Relaxed structures: Ni3Sn2Sb2

One point defect at a time was put into Ni3Sn2Sb2: Ni vacancy (next to 2 Ni, 3 Sb and 3 Sn); Sb-on-Sn antisite (6-fold site); Ni-on-Sb antisite (5-fold site). The perfect cell has 35 atoms. Its lattice was held, and the atoms relaxed.

Ni3Sn2Sb2 (P1), relaxed in r2SCAN:
35
Lattice="-6.0978 6.0657 -0.0878 -7.3707 -2.0219 5.0315 4.8249 6.0657 5.2072" pbc="T T T"
Sb -2.386 4.042 0.889
Sn -5.597 4.045 1.517
Sn 0.501 2.023 1.605
Ni -3.822 2.021 1.678
Ni -3.822 6.064 1.678
Ni -3.477 0 3.37
Sb -7.841 4.043 3.448
Ni -3.477 4.044 3.37
Ni -3.477 8.088 3.37
Sb -1.743 2.021 3.536
Sb -1.743 6.065 3.536
Sn -11.155 4.045 4.003
Sn -5.057 2.023 4.091
Sn -5.057 6.067 4.091
Sn 1.041 4.045 4.179
Ni -7.401 2.023 5.044
Ni -7.401 6.066 5.044
Ni -1.303 4.045 5.132
Ni -1.303 8.088 5.132
Ni 4.794 6.066 5.22
Sb -9.756 6.064 5.921
Sb -3.658 4.042 6.009
Sb -3.658 8.086 6.009
Sb 2.439 6.064 6.097
Sn -6.87 4.045 6.637
Sn -6.87 8.088 6.637
Sn -0.772 6.066 6.724
Ni -5.095 2.021 6.798
Ni -5.095 6.064 6.798
Ni -5.095 10.108 6.798
Ni -4.75 4.044 8.49
Ni -4.75 8.088 8.49
Sb -9.114 8.087 8.567
Sb -3.016 6.065 8.655
Sn -6.33 6.067 9.211

Ni3Sn2Sb2 (P1), relaxed in PBEsol:
35
Lattice="-6.061 6.0398 -0.0578 -7.351 -2.0133 5.0277 4.7711 6.0398 5.1433" pbc="T T T"
Sb -2.36 4.025 0.909
Sn -5.57 4.027 1.53
Sn 0.492 2.014 1.587
Ni -3.807 2.012 1.682
Ni -3.807 6.038 1.682
Ni -3.474 0.001 3.363
Ni -3.474 4.027 3.363
Ni -3.474 8.054 3.363
Sb -1.755 2.013 3.514
Sb -7.816 4.026 3.456
Sb -1.755 6.039 3.514
Sn -11.117 4.028 4.017
Sn -5.056 2.014 4.075
Sn 1.005 4.028 4.132
Sn -5.056 6.041 4.075
Ni -7.382 2.014 5.039
Ni -7.382 6.041 5.039
Ni -1.321 4.027 5.097
Ni -1.321 8.054 5.097
Ni 4.74 6.041 5.155
Sb -9.711 6.038 5.937
Sb -3.65 4.025 5.995
Sb -3.65 8.051 5.995
Sb 2.411 6.038 6.052
Sn -6.859 4.027 6.615
Sn -6.859 8.054 6.615
Sn -0.798 6.041 6.673
Ni -5.097 2.012 6.767
Ni -5.097 6.038 6.767
Ni -5.097 10.065 6.767
Ni -4.764 4.027 8.448
Ni -4.764 8.054 8.448
Sb -9.106 8.053 8.541
Sb -3.045 6.039 8.599
Sn -6.346 6.041 9.16

A neutral Ni vacancy (next to 2 Ni, 3 Sb and 3 Sn) in Ni3Sn2Sb2 (P1), 35-atom cell, relaxed in r2SCAN:
34
Lattice="-6.0978 6.0657 -0.0878 -7.3707 -2.0219 5.0315 4.8249 6.0657 5.2072" pbc="T T T"
Sb -2.403 4.054 0.874
Sn -5.582 4.062 1.536
Sn 0.512 1.976 1.594
Ni -3.789 1.997 1.699
Ni -3.83 6.058 1.703
Ni -3.518 -0.014 3.391
Sb -7.908 4.038 3.443
Ni -3.463 4.037 3.39
Ni -3.441 8.08 3.368
Sb -1.747 2.01 3.539
Sb -1.731 6.071 3.543
Sn -11.307 4.048 4.032
Sn -5.072 2.034 4.081
Sn -5.061 6.071 4.088
Sn 1.06 4.041 4.176
Ni -7.413 1.969 5.048
Ni -7.408 6.056 5.039
Ni -1.291 4.06 5.141
Ni -1.292 8.138 5.125
Sb -9.767 6.071 5.923
Sb -3.651 4.044 6.01
Sb -3.64 8.077 6.022
Sb 2.571 6.059 6.089
Sn -6.879 4.031 6.621
Sn -6.872 8.099 6.641
Sn -0.714 6.081 6.72
Ni -5.101 2.034 6.8
Ni -5.108 6.071 6.788
Ni -5.067 10.12 6.759
Ni -4.748 4.059 8.477
Ni -4.759 8.1 8.464
Sb -3.041 6.052 8.631
Sb -9.138 8.127 8.567
Sn -6.31 6.051 9.231

A neutral Ni vacancy (next to 2 Ni, 3 Sb and 3 Sn) in Ni3Sn2Sb2 (P1), 35-atom cell, relaxed in PBEsol:
34
Lattice="-6.061 6.0398 -0.0578 -7.351 -2.0133 5.0277 4.7711 6.0398 5.1433" pbc="T T T"
Sb -2.375 4.036 0.896
Sn -5.561 4.069 1.531
Sn 0.498 1.948 1.559
Ni -3.778 1.993 1.694
Ni -3.791 6.034 1.719
Ni -3.506 -0.011 3.378
Ni -3.462 4.02 3.38
Ni -3.44 8.051 3.366
Sb -1.758 2.002 3.515
Sb -7.877 4.022 3.456
Sb -1.741 6.046 3.524
Sn -5.073 2.028 4.056
Sn -11.273 4.033 4.053
Sn 1.021 4.016 4.127
Sn -5.058 6.047 4.076
Ni -7.393 1.963 5.04
Ni -7.388 6.034 5.038
Ni -1.309 4.039 5.106
Ni -1.309 8.1 5.095
Sb -9.721 6.051 5.937
Sb -3.645 4.022 5.994
Sb 2.554 6.032 6.035
Sb -3.631 8.041 6.013
Sn -6.872 4.013 6.599
Sn -6.862 8.065 6.623
Sn -0.742 6.052 6.668
Ni -5.07 10.078 6.733
Ni -5.112 2.019 6.762
Ni -5.11 6.044 6.759
Ni -4.779 4.038 8.427
Ni -4.776 8.063 8.43
Sb -3.068 6.011 8.587
Sb -9.131 8.104 8.557
Sn -6.33 6.026 9.178

A neutral Sb-on-Sn antisite (6-fold site) in Ni3Sn2Sb2 (P1), 35-atom cell, relaxed in r2SCAN:
35
Lattice="-6.0978 6.0657 -0.0878 -7.3707 -2.0219 5.0315 4.8249 6.0657 5.2072" pbc="T T T"
Sb -2.382 4.041 0.891
Sn -5.595 4.049 1.508
Sn 0.501 2.019 1.604
Ni -3.82 2.022 1.68
Ni -3.803 6.068 1.675
Ni -3.475 0 3.37
Sb -7.845 4.041 3.429
Ni -3.488 4.045 3.367
Ni -3.484 8.101 3.363
Sb -1.739 2.014 3.544
Sb -1.761 6.064 3.55
Sn -11.155 4.043 4.005
Sn -5.055 2.022 4.078
Sn -5.058 6.071 4.076
Sn 1.046 4.033 4.195
Ni -7.392 2.043 5.056
Ni -1.294 4.045 5.127
Ni -7.394 6.047 5.057
Ni -1.306 8.086 5.127
Ni 4.791 6.07 5.215
Sb -9.76 6.073 5.915
Sb -3.642 4.043 5.998
Sb -3.658 8.074 6.011
Sb 2.437 6.065 6.096
Sb -6.859 4.045 6.649
Sn -6.872 8.089 6.638
Sn -0.769 6.066 6.73
Ni -5.098 2.035 6.785
Ni -5.1 6.047 6.789
Ni -5.092 10.102 6.809
Ni -4.778 4.044 8.486
Ni -4.756 8.077 8.489
Sb -9.116 8.095 8.571
Sb -3.015 6.069 8.664
Sn -6.331 6.079 9.225

A neutral Sb-on-Sn antisite (6-fold site) in Ni3Sn2Sb2 (P1), 35-atom cell, relaxed in PBEsol:
35
Lattice="-6.061 6.0398 -0.0578 -7.351 -2.0133 5.0277 4.7711 6.0398 5.1433" pbc="T T T"
Sb -2.357 4.023 0.911
Sn -5.568 4.031 1.523
Sn 0.491 2.011 1.585
Ni -3.805 2.013 1.683
Ni -3.792 6.041 1.678
Ni -3.471 -0.001 3.361
Sb -7.82 4.023 3.443
Ni -3.48 4.027 3.36
Ni -3.478 8.065 3.356
Sb -1.752 2.006 3.521
Sb -1.772 6.04 3.528
Sn -11.117 4.026 4.017
Sn -5.054 2.014 4.062
Sn 1.009 4.017 4.144
Sn -5.057 6.045 4.06
Ni -7.372 2.032 5.051
Ni -1.312 4.028 5.092
Ni -7.374 6.023 5.053
Ni -1.323 8.052 5.094
Ni 4.738 6.043 5.151
Sb -9.715 6.047 5.931
Sb -3.636 4.026 5.987
Sb -3.651 8.04 5.996
Sb 2.409 6.038 6.052
Sb -6.851 4.028 6.625
Sn -6.863 8.054 6.615
Sn -0.796 6.04 6.677
Ni -5.103 2.026 6.757
Ni -5.105 6.023 6.76
Ni -5.097 10.059 6.774
Ni -4.783 4.027 8.445
Ni -4.768 8.045 8.447
Sb -9.107 8.059 8.545
Sb -3.044 6.043 8.608
Sn -6.347 6.052 9.172

A neutral Ni-on-Sb antisite (5-fold site) in Ni3Sn2Sb2 (P1), 35-atom cell, relaxed in r2SCAN:
35
Lattice="-6.0978 6.0657 -0.0878 -7.3707 -2.0219 5.0315 4.8249 6.0657 5.2072" pbc="T T T"
Sb -2.344 4.014 0.91
Sn -5.586 4.056 1.518
Sn 0.503 1.945 1.641
Ni -3.896 1.998 1.657
Ni -3.812 6.039 1.679
Ni -3.353 4.01 3.325
Ni -3.464 0.023 3.354
Ni -3.469 8.018 3.394
Sb -7.796 4.043 3.477
Sb -1.694 6.077 3.517
Sb -1.717 1.998 3.589
Sn -11.151 4.062 4.013
Sn 0.991 4.029 4.201
Sn -4.913 2.164 4.251
Sn -4.874 5.87 4.286
Ni -7.356 1.949 5.035
Ni -1.388 4.079 5.075
Ni -7.345 6.031 5.063
Ni -1.336 8.173 5.081
Ni 4.779 6.057 5.196
Ni -3.952 4.023 5.927
Sb -9.736 6.038 5.917
Sb -3.669 8.13 6.009
Sb 2.418 6.074 6.072
Sn -6.663 4.029 6.589
Sn -6.914 8.158 6.581
Sn -0.817 6.075 6.673
Ni -5.104 10.132 6.826
Ni -5.177 1.912 6.872
Ni -5.169 6.197 6.894
Sb -9.198 8.193 8.392
Ni -4.801 4.065 8.483
Sb -3.057 5.986 8.515
Ni -4.701 8.152 8.541
Sn -6.355 6.127 9.218

A neutral Ni-on-Sb antisite (5-fold site) in Ni3Sn2Sb2 (P1), 35-atom cell, relaxed in PBEsol:
35
Lattice="-6.061 6.0398 -0.0578 -7.351 -2.0133 5.0277 4.7711 6.0398 5.1433" pbc="T T T"
Sb -2.317 3.999 0.922
Sn -5.556 4.036 1.53
Sn 0.496 1.94 1.619
Ni -3.859 1.993 1.669
Ni -3.788 6.017 1.683
Ni -3.361 3.999 3.322
Ni -3.471 0.02 3.353
Ni -3.477 7.993 3.387
Sb -7.778 4.026 3.479
Sb -1.704 6.055 3.492
Sb -1.731 1.99 3.555
Sn -11.113 4.041 4.028
Sn -4.915 2.156 4.232
Sn 0.945 4.014 4.157
Sn -4.879 5.849 4.262
Ni -7.341 1.939 5.018
Ni -1.351 8.131 5.048
Ni -1.424 4.062 5.057
Ni -7.329 6.014 5.052
Ni 4.729 6.028 5.137
Ni -3.915 4.006 5.925
Sb -9.691 6.018 5.934
Sb 2.392 6.047 6.026
Sb -3.661 8.093 5.993
Sn -6.67 4.01 6.559
Sn -0.838 6.052 6.633
Sn -6.903 8.122 6.568
Ni -5.176 1.919 6.837
Ni -5.099 10.088 6.794
Ni -5.166 6.151 6.85
Ni -4.819 4.044 8.439
Sb -9.181 8.155 8.386
Sb -3.078 5.956 8.468
Ni -4.727 8.106 8.488
Sn -6.37 6.097 9.165
